Relaxed structures: SrMg2N2

A uniaxial stress strained SrMg2N2 along [1-100]. Positive strain is tensile. The atoms and the rest of the lattice relaxed, so that the only stress is the imposed one.

SrMg2N2 (P-3m1), relaxed in OFR2 (VASP):
{"group": "P-3m1", "cell": {"a": 3.603, "c": 6.324}, "sites": [["Mg", "2d", "1/3", "2/3", 0.3692], ["N", "2d", "1/3", "2/3", 0.721], ["Sr", "1a", 0, 0, 0]]}

SrMg2N2 (P-3m1), -1.5% uniaxial strain along [1-100], relaxed in r2SCAN (VASP):
{"group": "C2/m", "cell": {"a": 6.159, "b": 3.623, "c": 6.368, "beta": 90.17}, "sites": [["Mg", "4i", 0.1674, 0.5, 0.3694], ["N", "4i", 0.1676, 0.5, 0.7188], ["Sr", "2a", 0, 0, 0]]}

SrMg2N2 (P-3m1), -1.5% uniaxial strain along [1-100], relaxed in PBEsol (Quantum ESPRESSO):
{"group": "C2/m", "cell": {"a": 6.149, "b": 3.617, "c": 6.337, "beta": 90.18}, "sites": [["Mg", "4i", 0.1675, 0.5, 0.3673], ["N", "4i", 0.1677, 0.5, 0.7225], ["Sr", "2a", 0, 0, 0]]}

SrMg2N2 (P-3m1), -1.5% uniaxial strain along [1-100], relaxed in AM05 (VASP):
{"group": "C2/m", "cell": {"a": 6.161, "b": 3.625, "c": 6.358, "beta": 90.19}, "sites": [["Mg", "4i", 0.1674, 0.5, 0.3678], ["N", "4i", 0.1677, 0.5, 0.7214], ["Sr", "2a", 0, 0, 0]]}

SrMg2N2 (P-3m1), -1.5% uniaxial strain along [1-100], relaxed in OFR2 (VASP):
{"group": "C2/m", "cell": {"a": 6.147, "b": 3.616, "c": 6.345, "beta": 90.17}, "sites": [["Mg", "4i", 0.1675, 0.5, 0.369], ["N", "4i", 0.1676, 0.5, 0.721], ["Sr", "2a", 0, 0, 0]]}

SrMg2N2 (P-3m1), -0.75% uniaxial strain along [1-100], relaxed in r2SCAN (VASP):
{"group": "C2/m", "cell": {"a": 6.206, "b": 3.616, "c": 6.358, "beta": 90.09}, "sites": [["Mg", "4i", 0.167, 0.5, 0.3695], ["N", "4i", 0.1671, 0.5, 0.7188], ["Sr", "2a", 0, 0, 0]]}

SrMg2N2 (P-3m1), -0.75% uniaxial strain along [1-100], relaxed in PBEsol (Quantum ESPRESSO):
{"group": "C2/m", "cell": {"a": 6.195, "b": 3.61, "c": 6.326, "beta": 90.1}, "sites": [["Mg", "4i", 0.167, 0.5, 0.3674], ["N", "4i", 0.1672, 0.5, 0.7225], ["Sr", "2a", 0, 0, 0]]}

SrMg2N2 (P-3m1), -0.75% uniaxial strain along [1-100], relaxed in AM05 (VASP):
{"group": "C2/m", "cell": {"a": 6.208, "b": 3.618, "c": 6.348, "beta": 90.1}, "sites": [["Mg", "4i", 0.167, 0.5, 0.368], ["N", "4i", 0.1672, 0.5, 0.7213], ["Sr", "2a", 0, 0, 0]]}

SrMg2N2 (P-3m1), -0.75% uniaxial strain along [1-100], relaxed in OFR2 (VASP):
{"group": "C2/m", "cell": {"a": 6.194, "b": 3.609, "c": 6.335, "beta": 90.09}, "sites": [["Mg", "4i", 0.1671, 0.5, 0.3691], ["N", "4i", 0.1671, 0.5, 0.721], ["Sr", "2a", 0, 0, 0]]}

SrMg2N2 (P-3m1), +0.75% uniaxial strain along [1-100], relaxed in r2SCAN (VASP):
{"group": "C2/m", "cell": {"a": 6.3, "b": 3.604, "c": 6.338, "beta": 90.1}, "sites": [["Mg", "4i", 0.1664, 0.5, 0.6302], ["N", "4i", 0.1662, 0.5, 0.2813], ["Sr", "2a", 0, 0, 0]]}

SrMg2N2 (P-3m1), +0.75% uniaxial strain along [1-100], relaxed in PBEsol (Quantum ESPRESSO):
{"group": "C2/m", "cell": {"a": 6.289, "b": 3.598, "c": 6.305, "beta": 90.11}, "sites": [["Mg", "4i", 0.1664, 0.5, 0.6324], ["N", "4i", 0.1662, 0.5, 0.2776], ["Sr", "2a", 0, 0, 0]]}

SrMg2N2 (P-3m1), +0.75% uniaxial strain along [1-100], relaxed in AM05 (VASP):
{"group": "C2/m", "cell": {"a": 6.302, "b": 3.605, "c": 6.327, "beta": 90.11}, "sites": [["Mg", "4i", 0.1664, 0.5, 0.6318], ["N", "4i", 0.1661, 0.5, 0.2788], ["Sr", "2a", 0, 0, 0]]}

SrMg2N2 (P-3m1), +0.75% uniaxial strain along [1-100], relaxed in OFR2 (VASP):
{"group": "C2/m", "cell": {"a": 6.288, "b": 3.597, "c": 6.315, "beta": 90.11}, "sites": [["Mg", "4i", 0.1664, 0.5, 0.6307], ["N", "4i", 0.1662, 0.5, 0.2791], ["Sr", "2a", 0, 0, 0]]}

SrMg2N2 (P-3m1), +1.5% uniaxial strain along [1-100], relaxed in r2SCAN (VASP):
{"group": "C2/m", "cell": {"a": 6.347, "b": 3.599, "c": 6.329, "beta": 90.22}, "sites": [["Mg", "4i", 0.1662, 0.5, 0.6301], ["N", "4i", 0.1657, 0.5, 0.2813], ["Sr", "2a", 0, 0, 0]]}

SrMg2N2 (P-3m1), +1.5% uniaxial strain along [1-100], relaxed in PBEsol (Quantum ESPRESSO):
{"group": "C2/m", "cell": {"a": 6.336, "b": 3.592, "c": 6.295, "beta": 90.23}, "sites": [["Mg", "4i", 0.1661, 0.5, 0.6322], ["N", "4i", 0.1657, 0.5, 0.2776], ["Sr", "2a", 0, 0, 0]]}

SrMg2N2 (P-3m1), +1.5% uniaxial strain along [1-100], relaxed in AM05 (VASP):
{"group": "C2/m", "cell": {"a": 6.349, "b": 3.6, "c": 6.318, "beta": 90.23}, "sites": [["Mg", "4i", 0.1662, 0.5, 0.6316], ["N", "4i", 0.1656, 0.5, 0.2788], ["Sr", "2a", 0, 0, 0]]}

SrMg2N2 (P-3m1), +1.5% uniaxial strain along [1-100], relaxed in OFR2 (VASP):
{"group": "C2/m", "cell": {"a": 6.334, "b": 3.591, "c": 6.305, "beta": 90.22}, "sites": [["Mg", "4i", 0.1661, 0.5, 0.6306], ["N", "4i", 0.1658, 0.5, 0.2791], ["Sr", "2a", 0, 0, 0]]}

SrMg2N2 (P-3m1), +1.5% uniaxial strain along [1-100], other dimensions held, relaxed in r2SCAN (VASP):
{"group": "C2/m", "cell": {"a": 6.347, "b": 3.61, "c": 6.348, "beta": 90.0}, "sites": [["Mg", "4i", 0.1661, 0.5, 0.63], ["N", "4i", 0.1662, 0.5, 0.2815], ["Sr", "2a", 0, 0, 0]]}

SrMg2N2 (P-3m1), +1.5% uniaxial strain along [1-100], other dimensions held, relaxed in PBEsol (Quantum ESPRESSO):
{"group": "C2/m", "cell": {"a": 6.336, "b": 3.604, "c": 6.316, "beta": 90.0}, "sites": [["Mg", "4i", 0.1661, 0.5, 0.6322], ["N", "4i", 0.1662, 0.5, 0.2778], ["Sr", "2a", 0, 0, 0]]}

SrMg2N2 (P-3m1), +1.5% uniaxial strain along [1-100], other dimensions held, relaxed in AM05 (VASP):
{"group": "C2/m", "cell": {"a": 6.349, "b": 3.611, "c": 6.337, "beta": 90.0}, "sites": [["Mg", "4i", 0.1661, 0.5, 0.6316], ["N", "4i", 0.1661, 0.5, 0.279], ["Sr", "2a", 0, 0, 0]]}

SrMg2N2 (P-3m1), +1.5% uniaxial strain along [1-100], other dimensions held, relaxed in OFR2 (VASP):
{"group": "C2/m", "cell": {"a": 6.334, "b": 3.603, "c": 6.324, "beta": 90.0}, "sites": [["Mg", "4i", 0.1661, 0.5, 0.6305], ["N", "4i", 0.1662, 0.5, 0.2793], ["Sr", "2a", 0, 0, 0]]}
